Computed properties of BiVO4 (Cmcm)

The starting structure is a calculated one from the Alexandria database (agm005754698).

Method
The geometry is from r2SCAN (VASP, 520 eV cutoff) under symmetry constraints. Single-point runs followed with the hybrid HSE06 (VASP). Values from PBEsol (VASP) follow a separate relaxation.

Computing times, on virtual CPUs of a shared Intel Xeon server
Method | k-points | One run
r2SCAN (VASP) | 5×5×4 | 4.2 min on 2 CPUs
PBEsol (VASP) | 5×5×4 | 4.9 min on 1 CPU
SCAN (VASP) | 5×5×4 | 2.8 min on 4 CPUs
DD-r2SCANH (VASP) | 3×3×2 | 3.7 min on 12 CPUs
HSE06 (VASP) | 3×3×2 | 4.2 min on 12 CPUs
HSE06+BSE (VASP) | 5×5×4 | 17 min on 16 CPUs
One run is the wall time to compute the 12-atom cell from scratch, at fixed geometry with those k-points, plus any analysis of its bands, orbitals and charges, which differs between methods. One run of DD-r2SCANH (VASP) leaves out the run for its permittivity. The time of a method with +BSE in its name includes its semilocal bands and screening, but not the run whose gap it borrows.

A machine-learned potential finds that this structure, once disturbed, distorts and gains at least 19 meV per atom. Spin-orbit coupling is left out of the properties listed below, though the crystal holds Bi. Optical values are for the mean permittivity over polarisations, from direct transitions, broadened by 0.1 eV or more, and lack excitons, local fields and phonons. They have a k-mesh of their own (8×8×6), which can leave them a few per cent off. For HSE06 they come from the transitions of r2SCAN, all moved by the difference between the direct gaps, which can jump by a few tenths of an eV where that gap changes its k-point or its bands. The onset of absorption is not the band gap. In tests on known crystals, it was typically 23% too low in PBEsol and 8% too low in r2SCAN, but 9% too high with the hybrid HSE06.

Structure
The crystal is orthorhombic (Cmcm). Its primitive cell in extended XYZ format, in Å:
12
Lattice="2.9502 -4.391 0 2.9502 4.391 0 0 0 7.4296" pbc="T T T"
O 2.95 -2.118 4.181
O 2.95 2.118 3.248
O 2.95 2.118 0.467
O 2.95 -2.118 6.963
O 4.422 -0.206 5.572
O 1.478 0.206 1.857
O 4.422 0.206 1.857
O 1.478 -0.206 5.572
V 2.95 -1.175 5.572
V 2.95 1.175 1.857
Bi 0 0 3.715
Bi 0 0 0

Stability
At 0 K, the machine-learned potential PET-MAD-S 1.6 finds it unstable, with imaginary vibration at the zone centre (down to 130i cm⁻¹).

Properties
Property | Method and value
Band gap (eV) | r2SCAN gives 2.33, HSE06 gives 3.19, PBEsol gives 2.03
Formation energy (eV/atom) | r2SCAN gives −2.093, PBEsol gives −1.998
Volume per atom (Å³) | r2SCAN gives 16.04, PBEsol gives 16.02
Onset of strong absorption (10 per μm), in eV | r2SCAN gives 2.94, HSE06 gives 3.77, PBEsol gives 2.65

In r2SCAN the gap is indirect; the valence edge is mainly O p; the conduction edge is mainly V d. Excitons were added by the Bethe-Salpeter equation (HSE06+BSE, in VASP), on r2SCAN bands moved rigidly to the gap of HSE06. In tests, such excitons' binding energies lay 10 to 90% above those of published calculations. The ions are held still. In a polar crystal their screening weakens the real binding, at times severalfold if it is well under 1 eV. The equation's k-mesh and limited bands can put its refractive index 5% off, or 10% near the absorption edge. HSE06's gap is often 1 to 3 eV too narrow in a wide-gap crystal, and about 1 eV in a thin film, which puts the excitons too low by as much, and an index up to 15% too high. In HSE06+BSE, the lowest direct exciton's binding energy is 0.53 eV, the lowest bright exciton's energy is 2.81 eV and the mean refractive index at 589 nm is 2.47. The binding energy counts from the smallest direct gap, and that exciton is bright.

Experiment
A sample of this composition has been made, with a cell that fits C2/c (quoted by Mohamed et al., 2019).